Computed properties of Hf2Si3C4Ge (R3m)

Hf2Si3C4Ge was modelled from Sn2Si3C4Ge (R3m; itself made from SiC by substitution) by replacing Sn by Hf.

VASP relaxed the cell in rev-vdW-DF2, with PBE PAW potentials (C, Si, Ge_d, Hf_pv), a 520 eV cutoff, Gaussian smearing of 0.1 eV.

Computing times, on virtual CPUs of a shared server
Method | k-points | One run
rev-vdW-DF2 (VASP) | 10×10×10 | 3.7 min on 8 CPUs
r2SCAN (VASP) | 10×10×10 | 11 min on 4 CPUs
One run is the wall time to compute the 10-atom cell from scratch, at fixed geometry with those k-points, plus any analysis of its bands, orbitals and charges, which differs between methods.

The density of states is a broadened average over interpolated bands, and can be 20% or more from the value at the Fermi level itself. The formation energy's elemental references include diamond-cubic C.

The crystal is trigonal (R3m). Its primitive cell in JSON:
{"lattice_angstrom": [[-1.5881, 2.7506, 0.0], [1.5881, 2.7506, 0.0], [-1.5881, -0.9169, -15.6298]], "species": ["C", "C", "C", "C", "Si", "Si", "Si", "Ge", "Hf", "Hf"], "fractional": [[0.1226, 0.7549, 0.6323], [0.403, 0.1941, 0.7911], [0.8582, 0.2835, 0.4253], [0.0166, 0.9668, 0.9503], [0.0824, 0.8353, 0.7529], [0.3618, 0.2765, 0.9147], [0.5362, 0.9275, 0.3913], [0.5889, 0.8221, 0.2332], [0.81, 0.3801, 0.5701], [0.9704, 0.0592, 0.0888]]}

Method | Formation energy (eV/atom) | Volume per atom (Å³) | Density of states at E_F (states/eV per atom)
rev-vdW-DF2 | −0.074 | 13.65 | 0.17

It has no band gap in rev-vdW-DF2.